Relaxed structures: LaIn3

Films of LaIn3 with (111) faces were cut to different thicknesses. Each has the bulk's composition, and bare surfaces. The in-plane lattice was held at the bulk's, and all atoms relaxed.

The (111) surface of LaIn3 (Pm-3m), 5.5 Å film, relaxed in PBE (Quantum ESPRESSO):
8
Lattice="6.7902 0 0 -3.3951 5.8805 0 0 0 15.7711" pbc="T T F"
In 0 1.76 6.473
In -1.871 5 6.473
In 1.871 5 6.473
La 3.395 1.96 6.888
La 0 3.92 8.883
In 1.524 0.88 9.298
In 5.266 0.88 9.298
In 3.395 4.12 9.298

The (111) surface of LaIn3 (Pm-3m), 8.3 Å film, relaxed in PBE (Quantum ESPRESSO):
12
Lattice="6.7902 0 0 -3.3951 5.8805 0 0 0 18.5422" pbc="T T F"
In 0 1.842 6.522
La 3.395 1.96 6.546
In -1.799 4.959 6.522
In 1.799 4.959 6.522
In 1.698 0.98 9.271
In 5.093 0.98 9.271
La 0 3.92 9.271
In 3.395 3.92 9.271
La 0 0 11.996
In 3.395 0.118 12.02
In 1.799 2.881 12.02
In 4.991 2.881 12.02

The (111) surface of LaIn3 (Pm-3m), 11.1 Å film, relaxed in PBE (Quantum ESPRESSO):
16
Lattice="6.7902 0 0 -3.3951 5.8805 0 0 0 21.3133" pbc="T T F"
In 0 1.85 6.514
La 3.395 1.96 6.527
In -1.793 4.956 6.514
In 1.793 4.956 6.514
In 1.694 0.978 9.265
In 5.096 0.978 9.265
La 0 3.92 9.291
In 3.395 3.925 9.265
La 0 0 12.022
In -1.694 2.942 12.049
In 1.694 2.942 12.049
In 0 5.876 12.049
La 3.395 1.96 14.786
In 0 2.071 14.799
In -1.602 4.845 14.799
In 1.602 4.845 14.799

The (111) surface of LaIn3 (Pm-3m), 13.9 Å film, relaxed in PBE (Quantum ESPRESSO):
20
Lattice="6.7902 0 0 -3.3951 5.8805 0 0 0 24.0843" pbc="T T F"
In 0 1.855 6.478
In -1.789 4.953 6.478
In 1.789 4.953 6.478
La 3.395 1.96 6.576
In 1.69 0.976 9.269
In 5.1 0.976 9.269
La 0 3.92 9.288
In 3.395 3.928 9.269
La 0 0 12.042
In 3.395 0 12.042
In -1.698 2.94 12.042
In 1.698 2.94 12.042
In 0 1.952 14.815
La 3.395 1.96 14.796
In -1.705 4.904 14.815
In 1.705 4.904 14.815
La 0 3.92 17.509
In 1.606 0.927 17.606
In 5.184 0.927 17.606
In 3.395 4.026 17.606
